Relaxed structures: Sr3SbO6

In Sr3SbO6, one Sr atom in 12 (site 1 of 2) was replaced by K, Ba or Hf. All runs used one cell of 40 atoms, in which the atoms and the lattice relaxed.

Sr3SbO6 (R-3), relaxed in r2SCAN:
{"group": "R-3", "cell": {"a": 6.101, "c": 14.376}, "sites": [["O", "18f", 0.0471, 0.2843, 0.5807], ["Sb", "3b", 0, 0, 0.5], ["Sr", "3a", 0, 0, 0], ["Sr", "6c", 0, 0, 0.2652]]}

Sr3SbO6 (R-3), relaxed in PBEsol:
{"group": "R-3", "cell": {"a": 6.078, "c": 14.344}, "sites": [["O", "18f", 0.0449, 0.285, 0.5816], ["Sb", "3b", 0, 0, 0.5], ["Sr", "3a", 0, 0, 0], ["Sr", "6c", 0, 0, 0.2671]]}

Sr3SbO6 (R-3), relaxed in HSE06:
{"group": "R-3", "cell": {"a": 6.097, "c": 14.381}, "sites": [["O", "18f", 0.0452, 0.2823, 0.5808], ["Sb", "3b", 0, 0, 0.5], ["Sr", "3a", 0, 0, 0], ["Sr", "6c", 0, 0, 0.2672]]}

Sr3SbO6 (R-3), relaxed in HSEsol:
{"group": "R-3", "cell": {"a": 6.046, "c": 14.216}, "sites": [["O", "18f", 0.0454, 0.283, 0.5812], ["Sb", "3b", 0, 0, 0.5], ["Sr", "3a", 0, 0, 0], ["Sr", "6c", 0, 0, 0.2669]]}

K substituting for Sr (site 1 of 2) in Sr3SbO6 (R-3), 1 in 12, relaxed in r2SCAN:
{"group": "R3", "cell": {"a": 12.109, "c": 14.721}, "sites": [["K", "3a", 0, 0, 0], ["O", "9b", 0.0048, 0.2856, 0.7692], ["O", "9b", 0.0065, 0.8146, 0.7791], ["O", "9b", 0.0188, 0.8766, 0.4209], ["O", "9b", 0.0524, 0.6713, 0.8976], ["O", "9b", 0.0666, 0.2281, 0.9366], ["O", "9b", 0.1422, 0.0188, 0.5793], ["O", "9b", 0.1479, 0.4747, 0.8879], ["O", "9b", 0.1719, 0.7333, 0.7303], ["Sb", "3a", 0, 0, 0.5001], ["Sb", "9b", 0, 0.5001, 0.5001], ["Sr", "3a", 0, 0, 0.2777], ["Sr", "3a", 0, 0, 0.7225], ["Sr", "9b", 0.0128, 0.5037, 0.7578], ["Sr", "9b", 0.1667, 0.8333, 0.3335], ["Sr", "9b", 0.1703, 0.8241, 0.5758]]}

K substituting for Sr (site 1 of 2) in Sr3SbO6 (R-3), 1 in 12, relaxed in PBEsol:
{"group": "R3", "cell": {"a": 12.053, "c": 14.683}, "sites": [["K", "3a", 0, 0, 0.0001], ["O", "9b", 0.0022, 0.2855, 0.7704], ["O", "9b", 0.005, 0.8152, 0.7794], ["O", "9b", 0.0173, 0.8748, 0.42], ["O", "9b", 0.05, 0.6689, 0.8965], ["O", "9b", 0.0666, 0.2289, 0.9382], ["O", "9b", 0.1426, 0.0173, 0.5802], ["O", "9b", 0.1486, 0.4769, 0.8875], ["O", "9b", 0.1711, 0.7333, 0.7287], ["Sb", "3a", 0, 0, 0.5001], ["Sb", "9b", 0.1667, 0.3333, 0.8334], ["Sr", "3a", 0, 0, 0.2786], ["Sr", "3a", 0, 0, 0.7216], ["Sr", "9b", 0, 0.5, 0.0001], ["Sr", "9b", 0.0135, 0.5044, 0.7585], ["Sr", "9b", 0.171, 0.8241, 0.575]]}

Ba substituting for Sr (site 1 of 2) in Sr3SbO6 (R-3), 1 in 12, relaxed in r2SCAN:
{"group": "R-3", "cell": {"a": 12.272, "c": 14.412}, "sites": [["Ba", "3a", 0, 0, 0], ["O", "18f", 0.0171, 0.8113, 0.7629], ["O", "18f", 0.0261, 0.3875, 0.415], ["O", "18f", 0.028, 0.8846, 0.4197], ["O", "18f", 0.0444, 0.2044, 0.9192], ["Sb", "3b", 0, 0, 0.5], ["Sb", "9d", 0, 0.5, 0.5], ["Sr", "6c", 0, 0, 0.271], ["Sr", "9e", 0, 0.5, 0], ["Sr", "18f", 0.0057, 0.5067, 0.2638]]}

Ba substituting for Sr (site 1 of 2) in Sr3SbO6 (R-3), 1 in 12, relaxed in PBEsol:
{"group": "R-3", "cell": {"a": 12.228, "c": 14.382}, "sites": [["Ba", "3a", 0, 0, 0], ["O", "18f", 0.0198, 0.8126, 0.7581], ["O", "18f", 0.023, 0.384, 0.4149], ["O", "18f", 0.0268, 0.8832, 0.4188], ["O", "18f", 0.0424, 0.2009, 0.9178], ["Sb", "3b", 0, 0, 0.5], ["Sb", "9d", 0, 0.5, 0.5], ["Sr", "6c", 0, 0, 0.2716], ["Sr", "9e", 0, 0.5, 0], ["Sr", "18f", 0.0062, 0.5061, 0.2669]]}

Ba substituting for Sr (site 1 of 2) in Sr3SbO6 (R-3), 1 in 12, relaxed in HSE06:
{"group": "R-3", "cell": {"a": 12.261, "c": 14.428}, "sites": [["Ba", "3a", 0, 0, 0], ["O", "18f", 0.0221, 0.8126, 0.7581], ["O", "18f", 0.0223, 0.385, 0.416], ["O", "18f", 0.0285, 0.8853, 0.4195], ["O", "18f", 0.0431, 0.2015, 0.9165], ["Sb", "3b", 0, 0, 0.5], ["Sb", "9d", 0, 0.5, 0.5], ["Sr", "6c", 0, 0, 0.2733], ["Sr", "9e", 0, 0.5, 0], ["Sr", "18f", 0.009, 0.5075, 0.2663]]}

Ba substituting for Sr (site 1 of 2) in Sr3SbO6 (R-3), 1 in 12, relaxed in HSEsol:
{"group": "R-3", "cell": {"a": 12.154, "c": 14.258}, "sites": [["Ba", "3a", 0, 0, 0], ["O", "18f", 0.0215, 0.8123, 0.758], ["O", "18f", 0.0229, 0.3851, 0.4157], ["O", "18f", 0.0287, 0.8852, 0.4192], ["O", "18f", 0.0427, 0.2013, 0.9174], ["Sb", "3b", 0, 0, 0.5], ["Sb", "9d", 0, 0.5, 0.5], ["Sr", "6c", 0, 0, 0.2728], ["Sr", "9e", 0, 0.5, 0], ["Sr", "18f", 0.009, 0.5079, 0.2658]]}

Hf substituting for Sr (site 1 of 2) in Sr3SbO6 (R-3), 1 in 12, relaxed in r2SCAN:
{"group": "R-3", "cell": {"a": 11.865, "c": 14.431}, "sites": [["Hf", "3a", 0, 0, 0], ["O", "18f", 0.0044, 0.7123, 0.2167], ["O", "18f", 0.0158, 0.8741, 0.419], ["O", "18f", 0.042, 0.8105, 0.7367], ["O", "18f", 0.0791, 0.1697, 0.9189], ["Sb", "3b", 0, 0, 0.5], ["Sb", "9d", 0, 0.5, 0.5], ["Sr", "6c", 0, 0, 0.2669], ["Sr", "9e", 0, 0.5, 0], ["Sr", "18f", 0.0137, 0.5047, 0.7483]]}

Hf substituting for Sr (site 1 of 2) in Sr3SbO6 (R-3), 1 in 12, relaxed in PBEsol:
{"group": "R-3", "cell": {"a": 11.82, "c": 14.397}, "sites": [["Hf", "3a", 0, 0, 0], ["O", "18f", 0.006, 0.7114, 0.2163], ["O", "18f", 0.0147, 0.8726, 0.418], ["O", "18f", 0.0418, 0.8118, 0.7357], ["O", "18f", 0.0784, 0.1698, 0.9195], ["Sb", "3b", 0, 0, 0.5], ["Sb", "9d", 0, 0.5, 0.5], ["Sr", "6c", 0, 0, 0.2689], ["Sr", "9e", 0, 0.5, 0], ["Sr", "18f", 0.0142, 0.505, 0.7479]]}

Hf substituting for Sr (site 1 of 2) in Sr3SbO6 (R-3), 1 in 12, relaxed in HSE06:
{"group": "R-3", "cell": {"a": 11.842, "c": 14.441}, "sites": [["Hf", "3a", 0, 0, 0], ["O", "18f", 0.0048, 0.7129, 0.2159], ["O", "18f", 0.0147, 0.8744, 0.4189], ["O", "18f", 0.0424, 0.8108, 0.7368], ["O", "18f", 0.0805, 0.1702, 0.9192], ["Sb", "3b", 0, 0, 0.5], ["Sb", "9d", 0, 0.5, 0.5], ["Sr", "6c", 0, 0, 0.2683], ["Sr", "9e", 0, 0.5, 0], ["Sr", "18f", 0.0148, 0.5046, 0.7482]]}

Hf substituting for Sr (site 1 of 2) in Sr3SbO6 (R-3), 1 in 12, relaxed in HSEsol:
{"group": "R-3", "cell": {"a": 11.744, "c": 14.299}, "sites": [["Hf", "3a", 0, 0, 0], ["O", "18f", 0.0054, 0.7126, 0.2159], ["O", "18f", 0.0146, 0.874, 0.4185], ["O", "18f", 0.0425, 0.8111, 0.7361], ["O", "18f", 0.0804, 0.1702, 0.9191], ["Sb", "3b", 0, 0, 0.5], ["Sb", "9d", 0, 0.5, 0.5], ["Sr", "6c", 0, 0, 0.2683], ["Sr", "9e", 0, 0.5, 0], ["Sr", "18f", 0.0148, 0.5049, 0.7481]]}
